Computed properties of YNb2Ru3 (P4/mmm)

The starting structure is a calculated one from the Alexandria database (agm003436171).

Method
The geometry is from r2SCAN (our DFT code, 500 eV cutoff) under symmetry constraints. Single-point runs followed with the hybrid HSE06 (our DFT code). Values from PBEsol (our DFT code) and the machine-learned potential PET-OMAD-S follow a separate relaxation.

Computing times, on virtual CPUs of a shared AMD EPYC server
Method | k-points | One run
r2SCAN (our DFT code) | 12×12×4 | 45 s on 1 CPU
r2SCAN (VASP) | 12×12×4 | not given
PBEsol (our DFT code) | 12×12×4 | 34 s on 1 CPU
r2SCAN+SOC (our DFT code) | 12×12×4 | 53 s on 2 CPUs
MS1 (VASP) | 12×12×4 | not given
HSE06 (our DFT code) | 11×11×4 | 35 s on 6 CPUs
HSE12 (our DFT code) | 11×11×4 | 39 s on 6 CPUs
PET-OMAD-S | n/a | under 1 s on 1 CPU
One run is the wall time to compute the 6-atom cell from scratch, at fixed geometry with those k-points, plus any analysis of its bands, orbitals and charges, which differs between methods.

HSE06 tends to make a metal's bands too wide and its moments too large, so a GGA is often nearer to measurement. The density of states is a broadened average over interpolated bands, and can be 20% or more from the value at the Fermi level itself.

Structure
The crystal is tetragonal (P4/mmm). Its primitive cell in extended XYZ format, in Å:
6
Lattice="3.1631 0 0 0 3.1631 0 0 0 10.3582" pbc="T T T"
Y 0 0 0
Nb 0 0 3.528
Nb 0 0 6.83
Ru 1.582 1.582 5.179
Ru 1.582 1.582 2.139
Ru 1.582 1.582 8.219

Properties
Property | r2SCAN | HSE06 | PBEsol | PET-OMAD-S
Formation energy (eV/atom) | −0.350 | n/a | −0.273 | −0.295
Volume per atom (Å³) | 17.27 | n/a | 16.74 | 16.77
Bulk modulus (GPa) | n/a | n/a | 167 | 163
Density of states at E_F (states/eV per atom) | 0.78 | 0.58 | 0.90 | n/a
Shear modulus (GPa) | n/a | n/a | 61 | 65
Debye temperature from elasticity (K) | n/a | n/a | 329 | 341
Highest phonon at Γ (cm⁻¹) | n/a | n/a | 228 | 255

It has no band gap in r2SCAN, and the states at the Fermi level are mainly Ru d and Nb d. It has none in HSE06 or HSE12 either.

Stability
At 0 K, PBEsol finds no imaginary vibration at the zone centre.